K2AuBi (F-43m)

This crystal was derived from Li2AuBi (F-43m) by replacing Li by Hg, then replacing Hg by K.

How was it computed?
Structure relaxed by r2SCAN in the program VASP. Relaxed separately: PBE (VASP) and the machine-learned potential PET-MAD-S 1.6.

Computing times, on virtual CPUs of a shared server
Method | k-points | One run
r2SCAN (VASP) | 9×9×9 | not given
r2SCAN (GPAW) | 9×9×9 | 3.2 min on 2 CPUs
PBE (VASP) | 9×9×9 | not given
PET-MAD-S 1.6 | n/a | under 1 s on 1 CPU
One run is the wall time to compute the 4-atom cell from scratch, at fixed geometry with those k-points, plus any analysis of its bands, orbitals and charges, which differs between methods.

A machine-learned potential finds that this structure, once disturbed, distorts and gains at least 128 meV per atom.

What does the calculation predict?
Method | Formation energy (eV/atom) | Volume per atom (Å³) | Highest TO phonon at Γ (cm⁻¹)
r2SCAN | −0.295 | 28.77 | n/a
PBE | −0.220 | 30.11 | 141
PET-MAD-S 1.6 | −0.289 | 28.84 | 145

It has no band gap in r2SCAN.

What has been measured?
A sample of this composition has been made, with a cell that fits Cmcm (Kim et al., 2010).

What is known of its stability?
At 0 K, PBE finds it unstable, with imaginary vibration at the zone centre (down to 31i cm⁻¹).

Where are the atoms?
data_K2AuBi
_symmetry_space_group_name_H-M 'F-43m'
_symmetry_Int_Tables_number 216
_cell_length_a 7.721
_cell_length_b 7.721
_cell_length_c 7.721
_cell_angle_alpha 90
_cell_angle_beta 90
_cell_angle_gamma 90
loop_
_atom_site_label
_atom_site_fract_x
_atom_site_fract_y
_atom_site_fract_z
K1 0.25 0.25 0.75
K2 0 0 0.5
Au1 0.25 0.25 0.25
Bi1 0 0 0